VMoO2 (P-3m1)

This crystal was modelled from VMoSe2 (P-3m1; itself made from VSe by substitution) by replacing Se by O.

How was it computed?
We optimised the atoms and lattice with plane-wave PBE in VASP, keeping the symmetry.

Computing times, on virtual CPUs of a shared server
Method | k-points | One run
PBE (VASP) | 16×16×7 | 72 s on 1 CPU
One run is the wall time to compute the 4-atom cell from scratch, at fixed geometry with those k-points, plus any analysis of its bands, orbitals and charges, which differs between methods.

The density of states is a broadened average over interpolated bands, and can be 20% or more from the value at the Fermi level itself. The properties listed below are for a state without spin. A further run found that under PBE a magnetic state lies lower, so the missing moment comes from the set-up and isn't that functional's prediction. The Fermi velocity is from interpolated bands, which at times puts it 10 to 20% too low.

Where are the atoms?
The crystal is trigonal, P-3m1 (No. 164), with a = 2.736 Å, c = 5.968 Å. Its sites are V 1a (0, 0, 0); O 2d (1/3, 2/3, 0.240); Mo 1b (0, 0, 1/2).

What does the calculation predict?
Property | PBE
Formation energy (eV/atom) | −1.277
Volume per atom (Å³) | 9.67
Density of states at E_F (states/eV per atom) | 0.58
Mean Fermi velocity (10⁵ m/s) | 5.6

It has no band gap in PBE, and the states at the Fermi level are mainly V d and Mo d.